RbMnAsO4 (Pnma)

The starting structure is that of RbMgPO4 (Pnma), with Mg replaced by Mn, and P replaced by As.

Method
VASP relaxed the atoms and the lattice in PBE+U, with PBE PAW potentials (O, Mn_pv, As, Rb_sv), a 520 eV cutoff, Gaussian smearing of 0.05 eV, U = 3.9 eV on Mn d and 3×4×2 k-points along the computed cell's own vectors. r2SCAN was run once at that geometry, with no U, from the same starting spins. The spins are collinear and spin–orbit coupling is left out, so no moment has an orbital part. An atom's moment is the part within a sphere round it, so the atoms' moments needn't add up to the cell's. In a test, such moments on V to Ni lay typically 0.2 to 0.4 μB from measured ordered moments. In a test, a search of spin orders like the one below ended with antiparallel spins for three in four known antiferromagnets, and with parallel ones for seven in eight ferromagnets.

Computing times, on virtual CPUs of a shared server
Method | k-points | Work | Runs | Total CPU time
PBE+U (VASP) | 3×4×2 | 1 cell of 28 atoms, relaxed | 6 | 4 h
r2SCAN (VASP) | 3×4×2 | 1 cell of 28 atoms, fixed geometry | 1 | 88 min
A total includes any relaxation, mostly from another method's geometry, and further runs for band edges, spin states, other properties or references, whose cells and meshes can differ.

A machine-learned potential finds that the relaxed structure, once disturbed, distorts and gains about 33 meV per atom or more. The PBE+U formation energy is against the pure elements, each relaxed by the same method but with no U on Mn. It includes the fitted corrections of Wang et al. (2021) that the Materials Project uses: −0.687 eV for each O and −1.668 eV for each Mn. In a test on known compounds, such values lay typically 0.05 eV per atom from measured enthalpies, and over 0.18 in one case of ten. It doesn't show whether the crystal is stable against other compounds.

Structure
The crystal is orthorhombic (Pnma). Its 28-atom cell in JSON:
{"lattice_angstrom": [[9.3367, 0.0, 0.0], [0.0, 5.8521, 0.0], [0.0, 0.0, 10.3835]], "species": ["O", "O", "O", "O", "O", "O", "O", "O", "O", "O", "O", "O", "O", "O", "O", "O", "Mn", "Mn", "Mn", "Mn", "As", "As", "As", "As", "Rb", "Rb", "Rb", "Rb"], "fractional": [[0.1644, 0.75, 0.3073], [0.6644, 0.75, 0.1927], [0.8356, 0.25, 0.6927], [0.3356, 0.25, 0.8073], [0.4483, 0.75, 0.4079], [0.9483, 0.75, 0.0921], [0.5517, 0.25, 0.5921], [0.0517, 0.25, 0.9079], [0.2198, 0.9857, 0.5322], [0.7198, 0.5143, 0.9678], [0.7802, 0.4857, 0.4678], [0.2802, 0.0143, 0.0322], [0.7802, 0.0143, 0.4678], [0.2802, 0.4857, 0.0322], [0.2198, 0.5143, 0.5322], [0.7198, 0.9857, 0.9678], [0.3362, 0.25, 0.6097], [0.8362, 0.25, 0.8903], [0.6638, 0.75, 0.3903], [0.1638, 0.75, 0.1097], [0.2704, 0.75, 0.4426], [0.7704, 0.75, 0.0574], [0.7296, 0.25, 0.5574], [0.2296, 0.25, 0.9426], [0.0325, 0.25, 0.3427], [0.5325, 0.25, 0.1573], [0.9675, 0.75, 0.6573], [0.4675, 0.75, 0.8427]]}

Spin moments in μB, in the same order of atoms:
PBE+U: 0.02 −0.02 −0.02 0.02 −0.02 0.02 0.02 −0.02 0.02 −0.02 −0.02 0.02 −0.02 0.02 0.02 −0.02 4.58 −4.58 −4.58 4.58 0.01 −0.01 −0.01 0.01 0.00 0.00 0.00 0.00
r2SCAN: 0.03 −0.03 −0.03 0.03 −0.03 0.03 0.03 −0.03 0.04 −0.04 −0.04 0.04 −0.04 0.04 0.04 −0.04 4.49 −4.49 −4.49 4.49 0.02 −0.02 −0.02 0.02 0.00 0.00 0.00 0.00

Results
Net spin moment of the 28-atom cell: PBE+U gives 0.00 μB, r2SCAN gives 0.00 μB
Formation energy: PBE+U gives −2.007 eV/atom
Volume: PBE+U gives 20.26 Å³ per atom

In PBE+U the state given has antiparallel spins that cancel, and a gap at the computed k-points. Its spins started with sizes of 5 μB on Mn. The crystal was first relaxed from a start with parallel spins, and two other patterns of signs were then tried at that geometry. The lower lay 5 meV per atom of Mn below the first state, so it was relaxed in its turn and is the one given. The first had parallel spins, with a net moment of 20.00 μB for this cell. So small a difference leaves the true order open. The relaxation kept the symmetry of the atoms and their starting spins. Any distortions of under 0.02 Å were then averaged out.